Relaxed structures: K2PbSTe

Shear strain was applied to K2PbSTe between [100] and [010]. The strain is the decrease of the right angle between them, in hundredths of a radian. Indices refer to the conventional cell of the ordered crystal (P21/m). Only the atoms relaxed in the strained cells.

K2PbSTe (P21/m), +1.2% shear strain between [100] and [010], relaxed in r2SCAN:
{"group": "P-1", "cell": {"a": 4.535, "b": 9.109, "c": 9.798, "alpha": 75.55, "beta": 89.83, "gamma": 89.31}, "sites": [["K", "2i", 0.2476, 0.7127, 0.883], ["K", "2i", 0.2492, 0.8652, 0.4039], ["Pb", "2i", 0.2488, 0.4916, 0.3662], ["S", "2i", 0.2523, 0.2149, 0.3502], ["Te", "2i", 0.2531, 0.3399, 0.8236]]}

K2PbSTe (P21/m), +1.2% shear strain between [100] and [010], relaxed in PBEsol:
{"group": "P-1", "cell": {"a": 4.473, "b": 9.085, "c": 9.647, "alpha": 75.69, "beta": 89.83, "gamma": 89.31}, "sites": [["K", "2i", 0.2475, 0.7097, 0.8827], ["K", "2i", 0.2489, 0.8652, 0.4032], ["Pb", "2i", 0.2491, 0.4891, 0.3694], ["S", "2i", 0.2525, 0.2128, 0.3505], ["Te", "2i", 0.253, 0.3408, 0.8218]]}

K2PbSTe (P21/m), +2.4% shear strain between [100] and [010], relaxed in r2SCAN:
{"group": "P-1", "cell": {"a": 4.535, "b": 9.109, "c": 9.798, "alpha": 75.55, "beta": 89.66, "gamma": 88.62}, "sites": [["K", "2i", 0.2452, 0.7127, 0.883], ["K", "2i", 0.2484, 0.8652, 0.404], ["Pb", "2i", 0.2475, 0.4916, 0.3661], ["S", "2i", 0.2545, 0.2149, 0.3502], ["Te", "2i", 0.2562, 0.3399, 0.8236]]}

K2PbSTe (P21/m), +2.4% shear strain between [100] and [010], relaxed in PBEsol:
{"group": "P-1", "cell": {"a": 4.474, "b": 9.085, "c": 9.647, "alpha": 75.69, "beta": 89.66, "gamma": 88.62}, "sites": [["K", "2i", 0.2451, 0.7097, 0.8827], ["K", "2i", 0.2479, 0.8653, 0.4032], ["Pb", "2i", 0.2482, 0.4892, 0.3693], ["S", "2i", 0.255, 0.2128, 0.3505], ["Te", "2i", 0.256, 0.3408, 0.8218]]}

K2PbSTe (P21/m), +3.6% shear strain between [100] and [010], relaxed in r2SCAN:
{"group": "P-1", "cell": {"a": 4.536, "b": 9.11, "c": 9.798, "alpha": 75.54, "beta": 89.49, "gamma": 87.94}, "sites": [["K", "2i", 0.243, 0.7128, 0.8831], ["K", "2i", 0.2478, 0.8651, 0.4041], ["Pb", "2i", 0.2461, 0.4915, 0.366], ["S", "2i", 0.2566, 0.2147, 0.35], ["Te", "2i", 0.2594, 0.34, 0.8237]]}

K2PbSTe (P21/m), +3.6% shear strain between [100] and [010], relaxed in PBEsol:
{"group": "P-1", "cell": {"a": 4.474, "b": 9.086, "c": 9.647, "alpha": 75.69, "beta": 89.49, "gamma": 87.94}, "sites": [["K", "2i", 0.2426, 0.7097, 0.8827], ["K", "2i", 0.2469, 0.8653, 0.4033], ["Pb", "2i", 0.2473, 0.4892, 0.3693], ["S", "2i", 0.2577, 0.2128, 0.3505], ["Te", "2i", 0.259, 0.3409, 0.8219]]}
